Trigonal Cd2Hg3Zn3S8 from first principles

The starting structure is that of ZnS (P6_3mc), with 3/8 of the Zn replaced by Hg and 1/4 of the Zn replaced by Cd in one ordered arrangement.

Method
The geometry is from PBE (VASP, 450 eV cutoff) under symmetry constraints. Values from the machine-learned potential MACE-MPA-0 follow a separate relaxation.

Computing times, on virtual CPUs of a shared server
Method | k-points | One run
PBE (VASP) | 7×7×1 | 2.2 min on 2 CPUs
MACE-MPA-0 | n/a | under 1 s on 1 CPU
One run is the wall time to compute the 16-atom cell from scratch, at fixed geometry with those k-points, plus any analysis of its bands, orbitals and charges, which differs between methods.

The formation energy's elemental references include the S8 molecule.

Structure
The crystal is trigonal (P3m1). Its primitive cell in extended XYZ format, in Å:
16
Lattice="4.0676 0 0 -2.0338 3.5226 0 0 0 26.9407" pbc="T T T"
S 0 2.348 2.808
S 2.034 1.174 5.845
S 0 2.348 9.441
S 2.034 1.174 12.48
S 0 2.348 16.002
S 2.034 1.174 19.048
S 0 2.348 22.558
S 2.034 1.174 26.143
Zn 2.034 1.174 3.491
Zn 2.034 1.174 10.128
Zn 2.034 1.174 16.699
Cd 0 2.348 13.443
Cd 0 2.348 20.006
Hg 0 2.348 0.237
Hg 0 2.348 6.874
Hg 2.034 1.174 23.586

Zn has 4 S at 2.35 to 2.45 Å; Cd has 4 S at 2.54 to 2.56 Å; Hg has 4 S at 2.56 to 2.57 Å.

Properties
Method | Formation energy (eV/atom) | Bulk modulus (GPa)
PBE | −0.470 | n/a
MACE-MPA-0 | −0.486 | 54

Stability
At 0 K, PBE finds no imaginary vibration at the zone centre.